Crystal record: Zr3Pd2Ni2Bi2As2 (Pm)

Zr3Pd2Ni2Bi2As2 was derived from Zr3Pd2Ni2Bi4 (Pm) by replacing 50% of the Bi by Sb in an ordered pattern, then replacing Sb by As.

The geometry is from r2SCAN (VASP, 450 eV cutoff) under symmetry constraints. Single-point runs followed with the hybrid HSE06 (VASP). Values from PBEsol (VASP) and the machine-learned potential PET-OMat-S follow a separate relaxation.

Computing times, on virtual CPUs of a shared Intel Xeon server
Method | k-points | One run
r2SCAN (VASP) | 4×7×4 | not given
r2SCAN (GPAW) | 4×7×4 | 9.4 min on 8 CPUs
PBEsol (VASP) | 4×7×4 | not given
TASK (VASP) | 4×7×4 | not given
HSE06 (VASP) | 6×8×6 | not given
PET-OMat-S | n/a | under 1 s on 1 CPU
One run is the wall time to compute the 11-atom cell from scratch, at fixed geometry with those k-points, plus any analysis of its bands, orbitals and charges, which differs between methods. HSE06 (VASP) takes its exact exchange from every second k-point along each axis.

The properties listed below are for a state with no moment on Ni. HSE06 tends to make a metal's bands too wide and its moments too large, so a GGA is often nearer to measurement. The density of states is a broadened average over interpolated bands, and can be 20% or more from the value at the Fermi level itself.

The crystal is monoclinic, Pm (No. 6), with a = 6.866 Å, b = 3.958 Å, c = 7.756 Å, β = 93.2°. Its sites are Ni 1a (0.641, 0, 0.711), 1b (0.418, 1/2, 0.814); Zr 1a (0.030, 0, 0.936), 1a (0.557, 0, 0.048), 1b (0.484, 1/2, 0.433); Pd 1a (0.186, 0, 0.282), 1b (0.871, 1/2, 0.168); Bi 1a (0.800, 0, 0.404), 1a (0.248, 0, 0.633); As 1b (0.764, 1/2, 0.843), 1b (0.282, 1/2, 0.095).

At 0 K, PET-OMat-S finds no imaginary vibration in a supercell of 44 atoms.

Formation energy (eV/atom): r2SCAN gives −0.653, PBEsol gives −0.641, PET-OMat-S gives −0.569
Volume per atom (Å³): r2SCAN gives 19.13, PBEsol gives 18.61, PET-OMat-S gives 19.44
Bulk modulus (GPa): PET-OMat-S gives 102
Density of states within 0.4 eV of E_F (states/eV per atom): r2SCAN gives 0.37, HSE06 gives 0.24, PBEsol gives 0.42

It has no band gap in r2SCAN, and the states at the Fermi level are mainly Zr d and Ni d. It has none in HSE06 either.